Crystal record: RuRh2Pt6 (C2/m)

The starting structure is a calculated one from the Alexandria database (agm003480997).

Method
Our DFT code relaxed the cell in r2SCAN, with our DFT code's soft PAW datasets, plane waves to 500 eV, Gaussian smearing of 0.1 eV. That geometry also served for the hybrid HSE06 (our DFT code). A copy was also relaxed with the machine-learned potential PET-OMAD-S and r2SCAN-L (VASP).

Computing times, on virtual CPUs of a shared AMD EPYC server
Method | k-points | One run
r2SCAN (our DFT code) | 9×9×4 | 1.9 min on 1 CPU
r2SCAN (VASP) | 9×9×4 | not given
r2SCAN+SOC (our DFT code) | 9×9×4 | 2.8 min on 4 CPUs
r2SCAN-L (VASP) | 9×9×4 | not given
HSE06 (our DFT code) | 9×9×4 | 88 s on 8 CPUs
PET-OMAD-S | n/a | under 1 s on 1 CPU
PBEsol+DMFT (w2dynamics) | 10×10×10 | not given
One run is the wall time to compute the 9-atom cell from scratch, at fixed geometry with those k-points, plus any analysis of its bands, orbitals and charges, which differs between methods. DMFT's k-points and times are for primitive cells, which can have fewer atoms, and one run covers its bands and all the iterations of its loop.

HSE06 tends to make a metal's bands too wide and its moments too large, so a GGA is often nearer to measurement. r2SCAN-L is an orbital-free form of r2SCAN, which takes the density's Laplacian in place of the kinetic energy density. The density of states is a broadened average over interpolated bands, and can be 20% or more from the value at the Fermi level itself.

Structure
data_RuRh2Pt6
_symmetry_space_group_name_H-M 'C2/m'
_symmetry_Int_Tables_number 12
_cell_length_a 8.707
_cell_length_b 3.893
_cell_length_c 8.247
_cell_angle_alpha 90
_cell_angle_beta 108.5
_cell_angle_gamma 90
loop_
_atom_site_label
_atom_site_fract_x
_atom_site_fract_y
_atom_site_fract_z
Ru1 0 0 0
Rh1 0.3334 0 0.447
Pt1 0.0003 0 0.3338
Pt2 0.3332 0 0.1097
Pt3 0.6655 0 0.2232

Properties
Property | r2SCAN | HSE06 | PET-OMAD-S | r2SCAN-L
Formation energy (eV/atom) | −0.004 | n/a | −0.009 | 0.003
Volume per atom (Å³) | 14.73 | n/a | 14.45 | 15.09
Bulk modulus (GPa) | n/a | n/a | 270 | n/a
Density of states at E_F (states/eV per atom) | 1.53 | 1.01 | n/a | 1.69

It has no band gap in r2SCAN, and the states at the Fermi level are mainly Pt d and Rh d. It has none in HSE06 either. Dynamical mean-field theory (PBEsol+DMFT in w2dynamics; U = 4.5 eV and J = 0.67 eV on Rh d; U = 4.7 eV and J = 0.62 eV on Ru d) describes the paramagnet at 600 K. Such results depend on U and J. The paramagnet is a Fermi liquid. It has a mass enhancement of 1.1 and no large unscreened d moment.

Stability
At 0 K, PET-OMAD-S finds no imaginary vibration in a supercell of 72 atoms.